Relaxed structures: LiScCoH5

In LiScCoH5, one Sc atom in 4 was replaced by Ti or Hf. All runs used one cell of 32 atoms, in which the atoms and the lattice relaxed.

Ti substituting for Sc in LiScCoH5 (P4/nmm), 1 in 4, spin-polarized, relaxed in PBE (VASP):
{"group": "I-42m", "cell": {"a": 6.313, "c": 13.069}, "sites": [["Co", "8i", 0.2424, 0.2424, 0.8884], ["H", "8i", 0.2405, 0.2405, 0.7682], ["H", "16j", 0.0038, 0.2387, 0.1068], ["H", "16j", 0.0109, 0.2532, 0.3856], ["Li", "4d", 0, 0.5, 0.25], ["Li", "4e", 0, 0, 0.2475], ["Sc", "2b", 0, 0, 0.5], ["Sc", "4c", 0, 0.5, 0], ["Ti", "2a", 0, 0, 0]]}

Hf substituting for Sc in LiScCoH5 (P4/nmm), 1 in 4, spin-polarized, relaxed in PBE (VASP):
{"group": "I-42m", "cell": {"a": 6.361, "c": 13.214}, "sites": [["Co", "8i", 0.2457, 0.2457, 0.8873], ["H", "8i", 0.247, 0.247, 0.7682], ["H", "16j", 0.0001, 0.2461, 0.8885], ["H", "16j", 0.0095, 0.2511, 0.3874], ["Hf", "2a", 0, 0, 0], ["Li", "4d", 0, 0.5, 0.25], ["Li", "4e", 0, 0, 0.2516], ["Sc", "2b", 0, 0, 0.5], ["Sc", "4c", 0, 0.5, 0]]}
